Relaxed structures: SiGe

Biaxial strain was applied to SiGe in the (001) plane. Positive strain is tensile. Indices refer to the conventional cell of the ordered crystal (Pm). On the hexagonal axes of the simpler crystal in which Si and Ge aren't told apart, (001) is of the type {0001}. The atoms and the rest of the lattice relaxed, so that the only stress is the imposed one.

SiGe (Pm), relaxed in PBE (GPAW):
{"group": "Pm", "cell": {"a": 6.855, "b": 3.962, "c": 12.995, "beta": 90.0}, "sites": [["Ge", "1a", 0.0008, 0, 0.9024], ["Ge", "1a", 0.0045, 0, 0.5924], ["Ge", "1a", 0.6643, 0, 0.3455], ["Ge", "1a", 0.9956, 0, 0.093], ["Ge", "1b", 0.1675, 0.5, 0.3476], ["Ge", "1b", 0.1713, 0.5, 0.1561], ["Ge", "1b", 0.5003, 0.5, 0.9065], ["Ge", "1b", 0.8286, 0.5, 0.6562], ["Si", "1a", 0.3357, 0, 0.8406], ["Si", "1a", 0.3386, 0, 0.6557], ["Si", "1a", 0.6614, 0, 0.1555], ["Si", "1a", 0.9993, 0, 0.4069], ["Si", "1b", 0.4956, 0.5, 0.5935], ["Si", "1b", 0.4996, 0.5, 0.4111], ["Si", "1b", 0.5043, 0.5, 0.0942], ["Si", "1b", 0.8324, 0.5, 0.8429]]}

SiGe (Pm), -1% biaxial strain in the (001) plane, relaxed in PBE (GPAW):
{"group": "Pm", "cell": {"a": 6.787, "b": 3.923, "c": 13.038, "beta": 90.0}, "sites": [["Ge", "1a", 0.001, 0, 0.9028], ["Ge", "1a", 0.0044, 0, 0.592], ["Ge", "1a", 0.6642, 0, 0.3449], ["Ge", "1a", 0.9956, 0, 0.0925], ["Ge", "1b", 0.1676, 0.5, 0.3472], ["Ge", "1b", 0.1713, 0.5, 0.1567], ["Ge", "1b", 0.5002, 0.5, 0.907], ["Ge", "1b", 0.8286, 0.5, 0.6568], ["Si", "1a", 0.3359, 0, 0.8402], ["Si", "1a", 0.3386, 0, 0.656], ["Si", "1a", 0.6614, 0, 0.1558], ["Si", "1a", 0.9991, 0, 0.4073], ["Si", "1b", 0.4956, 0.5, 0.5931], ["Si", "1b", 0.4998, 0.5, 0.4114], ["Si", "1b", 0.5043, 0.5, 0.0938], ["Si", "1b", 0.8323, 0.5, 0.8426]]}

SiGe (Pm), +1% biaxial strain in the (001) plane, relaxed in PBE (GPAW):
{"group": "Pm", "cell": {"a": 6.924, "b": 4.002, "c": 12.954, "beta": 90.0}, "sites": [["Ge", "1a", 0.0006, 0, 0.902], ["Ge", "1a", 0.0045, 0, 0.5928], ["Ge", "1a", 0.6644, 0, 0.346], ["Ge", "1a", 0.9956, 0, 0.0934], ["Ge", "1b", 0.1675, 0.5, 0.348], ["Ge", "1b", 0.1713, 0.5, 0.1556], ["Ge", "1b", 0.5005, 0.5, 0.9061], ["Ge", "1b", 0.8286, 0.5, 0.6556], ["Si", "1a", 0.3356, 0, 0.8411], ["Si", "1a", 0.3386, 0, 0.6553], ["Si", "1a", 0.6614, 0, 0.1552], ["Si", "1a", 0.9994, 0, 0.4066], ["Si", "1b", 0.4956, 0.5, 0.5938], ["Si", "1b", 0.4995, 0.5, 0.4108], ["Si", "1b", 0.5043, 0.5, 0.0945], ["Si", "1b", 0.8325, 0.5, 0.8432]]}

SiGe (Pm), +2% biaxial strain in the (001) plane, relaxed in PBE (GPAW):
{"group": "Pm", "cell": {"a": 6.992, "b": 4.042, "c": 12.914, "beta": 90.0}, "sites": [["Ge", "1a", 0.0005, 0, 0.9016], ["Ge", "1a", 0.0045, 0, 0.5932], ["Ge", "1a", 0.6645, 0, 0.3465], ["Ge", "1a", 0.9955, 0, 0.0938], ["Ge", "1b", 0.1674, 0.5, 0.3484], ["Ge", "1b", 0.1713, 0.5, 0.1551], ["Ge", "1b", 0.5006, 0.5, 0.9057], ["Ge", "1b", 0.8287, 0.5, 0.6551], ["Si", "1a", 0.3355, 0, 0.8415], ["Si", "1a", 0.3386, 0, 0.655], ["Si", "1a", 0.6614, 0, 0.1548], ["Si", "1a", 0.9996, 0, 0.4062], ["Si", "1b", 0.4956, 0.5, 0.5942], ["Si", "1b", 0.4993, 0.5, 0.4104], ["Si", "1b", 0.5044, 0.5, 0.0948], ["Si", "1b", 0.8325, 0.5, 0.8435]]}

SiGe (Pm), +2% biaxial strain in the (001) plane, other dimensions held, relaxed in PBE (GPAW):
{"group": "Pm", "cell": {"a": 6.992, "b": 4.042, "c": 12.995, "beta": 90.0}, "sites": [["Ge", "1a", 0.0005, 0, 0.9018], ["Ge", "1a", 0.0045, 0, 0.593], ["Ge", "1a", 0.6645, 0, 0.3463], ["Ge", "1a", 0.9956, 0, 0.0936], ["Ge", "1b", 0.1675, 0.5, 0.3482], ["Ge", "1b", 0.1713, 0.5, 0.1554], ["Ge", "1b", 0.5006, 0.5, 0.9058], ["Ge", "1b", 0.8287, 0.5, 0.6554], ["Si", "1a", 0.3355, 0, 0.8412], ["Si", "1a", 0.3386, 0, 0.6552], ["Si", "1a", 0.6614, 0, 0.155], ["Si", "1a", 0.9996, 0, 0.4065], ["Si", "1b", 0.4956, 0.5, 0.594], ["Si", "1b", 0.4994, 0.5, 0.4107], ["Si", "1b", 0.5043, 0.5, 0.0946], ["Si", "1b", 0.8325, 0.5, 0.8433]]}
